Crystal record: CuIn2SnO6 (P-6m2)

This crystal was built from CdIn2GeO6 (P-6m2; itself made from InGaO3 by substitution) by replacing Ge by Sn, then replacing Cd by Cu.

How was it computed?
Structure relaxed by PBEsol in the program VASP. Also run on that structure: local-orbital LDA+U (GPAW; U = 5.0 eV on Cu 3d).

Computing times, on virtual CPUs of a shared Intel Xeon (Granite Rapids) server
Method | k-points | One run
PBEsol (VASP) | 10×10×3 | not given
LDA+U (GPAW) | 10×10×3 | not given
r2SCAN (our DFT code) | 10×10×3 | 4.4 min on 1 CPU
HSE06 (our DFT code) | 6×6×2 | 5.3 min on 2 CPUs
One run is the wall time to compute the 10-atom cell from scratch, at fixed geometry with those k-points, plus any analysis of its bands, orbitals and charges, which differs between methods.

A machine-learned potential finds that this structure, once disturbed, distorts and gains at least 16 meV per atom. The density of states is a broadened average over interpolated bands, and can be 20% or more from the value at the Fermi level itself. The spins were started parallel, and another order may lie lower.

Where are the atoms?
The crystal is hexagonal (P-6m2). Its primitive cell in JSON:
{"lattice_angstrom": [[3.5378, 0.0, 0.0], [-1.7689, 3.0638, 0.0], [0.0, 0.0, 11.5504]], "species": ["O", "O", "O", "O", "O", "O", "Sn", "Cu", "In", "In"], "fractional": [[0.3333, 0.6667, 0.1749], [0.6667, 0.3333, 0.6643], [0.6667, 0.3333, 0.3357], [0.3333, 0.6667, 0.8251], [0.0, 0.0, 0.0], [0.0, 0.0, 0.5], [0.3333, 0.6667, 0.0], [0.6667, 0.3333, 0.5], [0.0, 0.0, 0.2786], [0.0, 0.0, 0.7214]]}

What is known of its stability?
At 0 K, the machine-learned potential MACE-MPA-0 finds it unstable, with imaginary vibration at the zone centre (down to 32i cm⁻¹).

What does the calculation predict?
Property | Method and value
Formation energy (eV/atom) | PBEsol gives −1.323
Spin moment per atom (μB) | PBEsol gives 0.10, LDA+U gives 0.11
Volume per atom (Å³) | PBEsol gives 12.52
Density of states at E_F (states/eV per atom) | PBEsol gives 0.21, LDA+U gives 0.13

It has no band gap in PBEsol, and the states at the Fermi level are mainly Cu d and O p.